Tetragonal Ta2Co5NiAl4 from first principles

This crystal was modelled from WCo3Al2 (P4/mmm) by replacing W by Ta, then replacing 16.7% of the Co by Ni in an ordered pattern.

We optimised the atoms and lattice with plane-wave r2SCAN in VASP, keeping the symmetry. For comparison we relaxed it with PBEsol (VASP) and the machine-learned potential MACE-MPA-0.

Computing times, on virtual CPUs of a shared Intel Xeon server
Method | k-points | One run
r2SCAN (VASP) | 8×8×8 | 3.1 min on 8 CPUs
PBEsol (VASP) | 8×8×8 | 3.7 min on 2 CPUs
TM (VASP) | 8×8×8 | 6.2 min on 4 CPUs
MACE-MPA-0 | n/a | under 1 s on 1 CPU
One run is the wall time to compute the 12-atom cell from scratch, at fixed geometry with those k-points, plus any analysis of its bands, orbitals and charges, which differs between methods.

The properties listed below are for a state with no moment on Co or Ni. The density of states is a broadened average over interpolated bands, and can be 20% or more from the value at the Fermi level itself.

The crystal is tetragonal (I4/mmm). Its primitive cell in POSCAR format:
Ta2Co5NiAl4
1.0
-2.7884 2.7884 0
-2.7884 -2.7884 0
2.7884 0 9.3922
Al Ni Co Ta
4 1 5 2
Direct
0.1713 0.1713 0.3427
0.6713 0.6713 0.3427
0.3287 0.3287 0.6573
0.8287 0.8287 0.6573
0.25 0.75 0.5
0.75 0.25 0.5
0.0955 0.5955 0.191
0.5964 0.0964 0.1929
0.4045 0.9045 0.809
0.9036 0.4036 0.8071
0 0 0
0.5 0.5 0

At 0 K, MACE-MPA-0 finds no imaginary vibration in a supercell of 48 atoms. Its r2SCAN energy of mixing from TaCo3Al2 and TaNi3Al2 in the P4/mmm structure is +3 meV/atom.

Property | r2SCAN | PBEsol | MACE-MPA-0
Formation energy (eV/atom) | −0.421 | −0.496 | −0.466
Volume per atom (Å³) | 12.17 | 12.11 | 12.58
Bulk modulus (GPa) | n/a | n/a | 191
Density of states within 0.4 eV of E_F (states/eV per atom) | 0.54 | 0.61 | n/a

It has no band gap in r2SCAN, and the states at the Fermi level are mainly Co d and Ta d. The force field EAM has no result, as it relaxes the crystal to another structure.